Relaxed structures: SrIn2P2

In SrIn2P2, one In atom in 14 was replaced by Zn, Cd or Sn. All runs used one cell of 35 atoms, in which the atoms and the lattice relaxed.

SrIn2P2 (R-3m), relaxed in r2SCAN+D3(BJ)-ATM:
{"group": "R-3m", "cell": {"a": 4.11, "c": 26.753}, "sites": [["In", "6c", 0, 0, 0.4482], ["P", "6c", 0, 0, 0.2609], ["Sr", "3a", 0, 0, 0]]}

Zn substituting for In in SrIn2P2 (R-3m), 1 in 14, relaxed in r2SCAN:
{"group": "R3", "cell": {"a": 10.921, "c": 26.558}, "sites": [["In", "3a", 0, 0, 0.1145], ["In", "9b", 0.0485, 0.8102, 0.7906], ["In", "9b", 0.0495, 0.8086, 0.686], ["In", "9b", 0.1422, 0.4282, 0.1242], ["In", "9b", 0.1429, 0.4265, 0.0196], ["P", "3a", 0, 0, 0.3113], ["P", "3a", 0, 0, 0.8327], ["P", "9b", 0.0462, 0.8153, 0.9799], ["P", "9b", 0.0477, 0.809, 0.4994], ["P", "9b", 0.1432, 0.4277, 0.3111], ["P", "9b", 0.1454, 0.4321, 0.8309], ["Sr", "3a", 0, 0, 0.572], ["Sr", "9b", 0.0456, 0.8083, 0.2388], ["Sr", "9b", 0.1427, 0.4289, 0.5721], ["Zn", "3a", 0, 0, 0.0118]]}

Zn substituting for In in SrIn2P2 (R-3m), 1 in 14, relaxed in PBEsol:
{"group": "R3", "cell": {"a": 10.834, "c": 26.225}, "sites": [["In", "3a", 0, 0, 0.1139], ["In", "9b", 0.0487, 0.8103, 0.7909], ["In", "9b", 0.0496, 0.8087, 0.6858], ["In", "9b", 0.1421, 0.4281, 0.1245], ["In", "9b", 0.143, 0.4264, 0.0194], ["P", "3a", 0, 0, 0.3108], ["P", "3a", 0, 0, 0.8334], ["P", "9b", 0.046, 0.8158, 0.9793], ["P", "9b", 0.0476, 0.8089, 0.5], ["P", "9b", 0.1432, 0.4276, 0.3105], ["P", "9b", 0.1461, 0.433, 0.8314], ["Sr", "3a", 0, 0, 0.572], ["Sr", "9b", 0.0453, 0.808, 0.2389], ["Sr", "9b", 0.1422, 0.4288, 0.572], ["Zn", "3a", 0, 0, 0.011]]}

Zn substituting for In in SrIn2P2 (R-3m), 1 in 14, relaxed in r2SCAN+D3(BJ)-ATM:
{"group": "R3", "cell": {"a": 10.874, "c": 26.428}, "sites": [["In", "3a", 0, 0, 0.1144], ["In", "9b", 0.0485, 0.8102, 0.7906], ["In", "9b", 0.0496, 0.8086, 0.686], ["In", "9b", 0.1423, 0.4282, 0.1242], ["In", "9b", 0.143, 0.4265, 0.0196], ["P", "3a", 0, 0, 0.3112], ["P", "3a", 0, 0, 0.8329], ["P", "9b", 0.0461, 0.8154, 0.9798], ["P", "9b", 0.0477, 0.809, 0.4995], ["P", "9b", 0.1432, 0.4277, 0.311], ["P", "9b", 0.1456, 0.4323, 0.8309], ["Sr", "3a", 0, 0, 0.572], ["Sr", "9b", 0.0455, 0.8082, 0.2388], ["Sr", "9b", 0.1425, 0.4289, 0.5721], ["Zn", "3a", 0, 0, 0.0118]]}

Zn substituting for In in SrIn2P2 (R-3m), 1 in 14, relaxed in HSE06:
{"group": "R3", "cell": {"a": 10.906, "c": 26.565}, "sites": [["In", "3a", 0, 0, 0.1703], ["In", "9b", 0.0473, 0.2386, 0.8282], ["In", "9b", 0.0501, 0.2405, 0.9329], ["In", "9b", 0.1416, 0.7158, 0.2665], ["In", "9b", 0.1435, 0.7154, 0.1617], ["P", "3a", 0, 0, 0.4533], ["P", "3a", 0, 0, 0.9741], ["P", "9b", 0.0468, 0.2351, 0.1212], ["P", "9b", 0.0485, 0.2387, 0.6411], ["P", "9b", 0.1425, 0.7142, 0.4532], ["P", "9b", 0.1475, 0.7131, 0.973], ["Sr", "3a", 0, 0, 0.7137], ["Sr", "9b", 0.0471, 0.2375, 0.3802], ["Sr", "9b", 0.142, 0.7124, 0.7136], ["Zn", "3a", 0, 0, 0.2735]]}

Cd substituting for In in SrIn2P2 (R-3m), 1 in 14, relaxed in r2SCAN:
{"group": "R3", "cell": {"a": 10.962, "c": 26.655}, "sites": [["Cd", "3a", 0, 0, 0.0164], ["In", "3a", 0, 0, 0.1208], ["In", "9b", 0.0464, 0.8073, 0.6858], ["In", "9b", 0.0473, 0.8095, 0.7903], ["In", "9b", 0.1425, 0.4283, 0.1237], ["In", "9b", 0.1433, 0.4281, 0.0192], ["P", "3a", 0, 0, 0.3111], ["P", "3a", 0, 0, 0.8324], ["P", "9b", 0.0476, 0.8094, 0.499], ["P", "9b", 0.0488, 0.8072, 0.9775], ["P", "9b", 0.1418, 0.429, 0.3111], ["P", "9b", 0.1436, 0.4287, 0.8317], ["Sr", "3a", 0, 0, 0.5719], ["Sr", "9b", 0.0491, 0.8109, 0.2384], ["Sr", "9b", 0.1443, 0.4295, 0.5724]]}

Cd substituting for In in SrIn2P2 (R-3m), 1 in 14, relaxed in PBEsol:
{"group": "R3", "cell": {"a": 10.875, "c": 26.31}, "sites": [["Cd", "3a", 0, 0, 0.5868], ["In", "3a", 0, 0, 0.6916], ["In", "9b", 0.0466, 0.8075, 0.257], ["In", "9b", 0.0474, 0.8096, 0.3621], ["In", "9b", 0.1424, 0.4282, 0.6956], ["In", "9b", 0.1432, 0.4281, 0.5904], ["P", "3a", 0, 0, 0.4045], ["P", "3a", 0, 0, 0.8819], ["P", "9b", 0.0476, 0.8093, 0.0711], ["P", "9b", 0.0487, 0.8077, 0.5485], ["P", "9b", 0.1419, 0.4289, 0.882], ["P", "9b", 0.144, 0.4292, 0.4037], ["Sr", "3a", 0, 0, 0.1433], ["Sr", "9b", 0.0489, 0.8108, 0.8098], ["Sr", "9b", 0.1441, 0.4293, 0.1438]]}

Cd substituting for In in SrIn2P2 (R-3m), 1 in 14, relaxed in r2SCAN+D3(BJ)-ATM:
{"group": "R3", "cell": {"a": 10.915, "c": 26.522}, "sites": [["Cd", "3a", 0, 0, 0.9837], ["In", "3a", 0, 0, 0.8793], ["In", "9b", 0.0475, 0.2383, 0.5429], ["In", "9b", 0.0485, 0.2386, 0.6475], ["In", "9b", 0.1407, 0.7131, 0.9809], ["In", "9b", 0.1428, 0.7138, 0.8764], ["P", "3a", 0, 0, 0.1674], ["P", "3a", 0, 0, 0.6891], ["P", "9b", 0.0462, 0.2377, 0.3556], ["P", "9b", 0.0483, 0.238, 0.8349], ["P", "9b", 0.1406, 0.7154, 0.6892], ["P", "9b", 0.1427, 0.7143, 0.1675], ["Sr", "3a", 0, 0, 0.4281], ["Sr", "9b", 0.0481, 0.2372, 0.0942], ["Sr", "9b", 0.1443, 0.7157, 0.4283]]}

Cd substituting for In in SrIn2P2 (R-3m), 1 in 14, relaxed in HSE06:
{"group": "R3", "cell": {"a": 10.944, "c": 26.652}, "sites": [["Cd", "3a", 0, 0, 0.9837], ["In", "3a", 0, 0, 0.879], ["In", "9b", 0.0474, 0.2385, 0.5428], ["In", "9b", 0.049, 0.2389, 0.6476], ["In", "9b", 0.1405, 0.7131, 0.981], ["In", "9b", 0.1428, 0.7143, 0.8762], ["P", "3a", 0, 0, 0.1679], ["P", "3a", 0, 0, 0.6886], ["P", "9b", 0.046, 0.2375, 0.3553], ["P", "9b", 0.0482, 0.2383, 0.8348], ["P", "9b", 0.14, 0.7154, 0.6895], ["P", "9b", 0.1428, 0.7142, 0.1678], ["Sr", "3a", 0, 0, 0.4281], ["Sr", "9b", 0.0481, 0.237, 0.0942], ["Sr", "9b", 0.1445, 0.7156, 0.4283]]}

Sn substituting for In in SrIn2P2 (R-3m), 1 in 14, relaxed in r2SCAN:
{"group": "R3", "cell": {"a": 10.936, "c": 27.089}, "sites": [["In", "3a", 0, 0, 0.8406], ["In", "9b", 0.0471, 0.8096, 0.5043], ["In", "9b", 0.0486, 0.8118, 0.4008], ["In", "9b", 0.1422, 0.43, 0.734], ["In", "9b", 0.1434, 0.4291, 0.8376], ["P", "3a", 0, 0, 0.0247], ["P", "3a", 0, 0, 0.5467], ["P", "9b", 0.0475, 0.81, 0.6914], ["P", "9b", 0.0477, 0.8096, 0.2131], ["P", "9b", 0.1417, 0.4272, 0.5467], ["P", "9b", 0.144, 0.4282, 0.0247], ["Sn", "3a", 0, 0, 0.7331], ["Sr", "3a", 0, 0, 0.2855], ["Sr", "9b", 0.0483, 0.8099, 0.952], ["Sr", "9b", 0.1428, 0.4275, 0.2852]]}

Sn substituting for In in SrIn2P2 (R-3m), 1 in 14, relaxed in PBEsol:
{"group": "R3", "cell": {"a": 10.847, "c": 26.796}, "sites": [["In", "3a", 0, 0, 0.6981], ["In", "9b", 0.047, 0.8096, 0.3616], ["In", "9b", 0.0488, 0.8121, 0.2577], ["In", "9b", 0.1423, 0.43, 0.5909], ["In", "9b", 0.1436, 0.4293, 0.6949], ["P", "3a", 0, 0, 0.4044], ["P", "3a", 0, 0, 0.8811], ["P", "9b", 0.0474, 0.8101, 0.5482], ["P", "9b", 0.0477, 0.8095, 0.0709], ["P", "9b", 0.1417, 0.4273, 0.4043], ["P", "9b", 0.144, 0.428, 0.8811], ["Sn", "3a", 0, 0, 0.5904], ["Sr", "3a", 0, 0, 0.1426], ["Sr", "9b", 0.0481, 0.8097, 0.8092], ["Sr", "9b", 0.1427, 0.4275, 0.1423]]}

Sn substituting for In in SrIn2P2 (R-3m), 1 in 14, relaxed in r2SCAN+D3(BJ)-ATM:
{"group": "R3", "cell": {"a": 10.887, "c": 26.977}, "sites": [["In", "3a", 0, 0, 0.8738], ["In", "9b", 0.0456, 0.2367, 0.6469], ["In", "9b", 0.0478, 0.2377, 0.5434], ["In", "9b", 0.143, 0.7138, 0.8766], ["In", "9b", 0.1451, 0.7153, 0.9802], ["P", "3a", 0, 0, 0.1675], ["P", "3a", 0, 0, 0.6897], ["P", "9b", 0.0478, 0.2394, 0.8341], ["P", "9b", 0.0491, 0.2385, 0.3564], ["P", "9b", 0.1429, 0.7144, 0.1678], ["P", "9b", 0.1433, 0.7142, 0.6896], ["Sn", "3a", 0, 0, 0.9811], ["Sr", "3a", 0, 0, 0.4288], ["Sr", "9b", 0.0487, 0.2393, 0.0957], ["Sr", "9b", 0.1433, 0.715, 0.429]]}

Sn substituting for In in SrIn2P2 (R-3m), 1 in 14, relaxed in HSE06:
{"group": "R3", "cell": {"a": 10.912, "c": 27.068}, "sites": [["In", "3a", 0, 0, 0.8737], ["In", "9b", 0.0462, 0.2374, 0.6471], ["In", "9b", 0.0477, 0.2385, 0.5434], ["In", "9b", 0.1427, 0.7143, 0.8765], ["In", "9b", 0.1438, 0.7146, 0.9803], ["P", "3a", 0, 0, 0.1681], ["P", "3a", 0, 0, 0.689], ["P", "9b", 0.048, 0.2378, 0.3558], ["P", "9b", 0.0482, 0.2401, 0.8337], ["P", "9b", 0.1417, 0.715, 0.69], ["P", "9b", 0.143, 0.714, 0.1682], ["Sn", "3a", 0, 0, 0.9816], ["Sr", "3a", 0, 0, 0.4288], ["Sr", "9b", 0.0494, 0.2391, 0.0957], ["Sr", "9b", 0.1444, 0.7161, 0.4289]]}
